Relaxed structures: Mg4IrRh3

One point defect at a time was put into Mg4IrRh3: Ir-on-Mg antisite (next to 3 Ir and 5 Rh); Ir vacancy. The perfect cell has 32 atoms. Its lattice was held, and the atoms relaxed.

Mg4IrRh3 (R-3m), relaxed in PBEsol:
{"group": "R-3m", "cell": {"a": 4.36, "c": 21.359}, "sites": [["Ir", "3b", 0, 0, 0.5], ["Mg", "6c", 0, 0, 0.1247], ["Mg", "6c", 0, 0, 0.3747], ["Rh", "3a", 0, 0, 0], ["Rh", "6c", 0, 0, 0.2495]]}

A neutral Ir-on-Mg antisite (next to 3 Ir and 5 Rh) in Mg4IrRh3 (R-3m), 32-atom cell, relaxed in r2SCAN:
{"group": "R3m", "cell": {"a": 8.742, "c": 21.411}, "sites": [["Ir", "3a", 0, 0, 0.6258], ["Ir", "3a", 0, 0, 0.9985], ["Ir", "9b", 0.1714, 0.3429, 0.332], ["Mg", "3a", 0, 0, 0.1252], ["Mg", "3a", 0, 0, 0.3753], ["Mg", "3a", 0, 0, 0.8749], ["Mg", "9b", 0.0008, 0.5004, 0.125], ["Mg", "9b", 0.0017, 0.5009, 0.874], ["Mg", "9b", 0.167, 0.334, 0.9582], ["Mg", "9b", 0.1681, 0.3362, 0.7093], ["Rh", "3a", 0, 0, 0.2521], ["Rh", "3a", 0, 0, 0.5031], ["Rh", "3a", 0, 0, 0.7492], ["Rh", "9b", 0.0029, 0.5015, 0.2507], ["Rh", "9b", 0.004, 0.502, 0.5005], ["Rh", "9b", 0.1688, 0.3375, 0.0822]]}

A neutral Ir-on-Mg antisite (next to 3 Ir and 5 Rh) in Mg4IrRh3 (R-3m), 32-atom cell, relaxed in PBEsol:
{"group": "R3m", "cell": {"a": 8.721, "c": 21.359}, "sites": [["Ir", "3a", 0, 0, 0.6259], ["Ir", "3a", 0, 0, 0.9986], ["Ir", "9b", 0.1716, 0.3432, 0.332], ["Mg", "3a", 0, 0, 0.1254], ["Mg", "3a", 0, 0, 0.3755], ["Mg", "3a", 0, 0, 0.8749], ["Mg", "9b", 0.0009, 0.5005, 0.1251], ["Mg", "9b", 0.002, 0.501, 0.8738], ["Mg", "9b", 0.1669, 0.3338, 0.958], ["Mg", "9b", 0.1681, 0.3361, 0.7094], ["Rh", "3a", 0, 0, 0.2523], ["Rh", "3a", 0, 0, 0.5035], ["Rh", "3a", 0, 0, 0.749], ["Rh", "9b", 0.0038, 0.5019, 0.251], ["Rh", "9b", 0.0041, 0.502, 0.5004], ["Rh", "9b", 0.1687, 0.3374, 0.082]]}

A neutral Ir vacancy in Mg4IrRh3 (R-3m), 32-atom cell, relaxed in r2SCAN:
{"group": "R-3m", "cell": {"a": 8.742, "c": 21.411}, "sites": [["Ir", "9d", 0, 0.5, 0.5], ["Mg", "6c", 0, 0, 0.1257], ["Mg", "6c", 0, 0, 0.3756], ["Mg", "18h", 0.0014, 0.5007, 0.1249], ["Mg", "18h", 0.0022, 0.5011, 0.375], ["Rh", "3a", 0, 0, 0], ["Rh", "6c", 0, 0, 0.2499], ["Rh", "9e", 0, 0.5, 0], ["Rh", "18h", 0.004, 0.502, 0.7495]]}

A neutral Ir vacancy in Mg4IrRh3 (R-3m), 32-atom cell, relaxed in PBEsol:
{"group": "R-3m", "cell": {"a": 8.721, "c": 21.359}, "sites": [["Ir", "9d", 0, 0.5, 0.5], ["Mg", "6c", 0, 0, 0.1256], ["Mg", "6c", 0, 0, 0.376], ["Mg", "18h", 0.0025, 0.5012, 0.3749], ["Mg", "18h", 0.0032, 0.5016, 0.125], ["Rh", "3a", 0, 0, 0], ["Rh", "6c", 0, 0, 0.2496], ["Rh", "9e", 0, 0.5, 0], ["Rh", "18h", 0.0052, 0.5026, 0.7494]]}
